Crystal record: Mg4SiGe (P4/nmm)

This crystal was modelled from Mg2Sn (Fm-3m) by replacing Sn by Ge, then making a 2 + 2 superlattice of Ge and Si (001) planes.

Structure relaxed by r2SCAN in the program VASP. Also run on that structure: the hybrid HSE06 (VASP). Relaxed separately: PBEsol (GPAW) and the machine-learned potential PET-MAD-S 1.6.

Computing times, on virtual CPUs of a shared server
Method | k-points | One run
r2SCAN (VASP) | 6×6×2 | not given
r2SCAN (GPAW) | 6×6×2 | 15 min on 8 CPUs
PBEsol (GPAW) | 6×6×2 | 3.4 min on 2 CPUs
HSE06 (VASP) | 3×3×1 | not given
PET-MAD-S 1.6 | n/a | under 1 s on 1 CPU
One run is the wall time to compute the 12-atom cell from scratch, at fixed geometry with those k-points, plus any analysis of its bands, orbitals and charges, which differs between methods.

The crystal is tetragonal (P4/nmm). Its primitive cell in POSCAR format:
Mg4SiGe
1.0
4.4848 0 0
0 4.4848 0
0 0 12.6753
Mg Si Ge
8 2 2
Direct
0.5 0 0.125
0.5 0 0.625
0 0.5 0.3742
0 0.5 0.8758
0 0.5 0.125
0 0.5 0.625
0.5 0 0.3742
0.5 0 0.8758
0 0 0.0003
0.5 0.5 0.2497
0 0 0.4997
0.5 0.5 0.7503

At 0 K, PBEsol finds no imaginary vibration at the zone centre.

Property | Method and value
Band gap (eV) | r2SCAN gives 0.43, HSE06 gives 0.53, PBEsol gives 0.08
Formation energy (eV/atom) | r2SCAN gives −0.277, PBEsol gives −0.217, PET-MAD-S 1.6 gives −0.282
Volume per atom (Å³) | r2SCAN gives 21.25, PBEsol gives 21.28, PET-MAD-S 1.6 gives 21.31
Bulk modulus (GPa) | PBEsol gives 55, PET-MAD-S 1.6 gives 58
Harmonic-mean hole mass (m_e) | r2SCAN gives 0.23
Shear modulus (GPa) | PBEsol gives 43, PET-MAD-S 1.6 gives 48
Debye temperature from elasticity (K) | PBEsol gives 486, PET-MAD-S 1.6 gives 509

In r2SCAN the gap is direct in this ordered cell; the valence edge is mainly Ge p and Si p.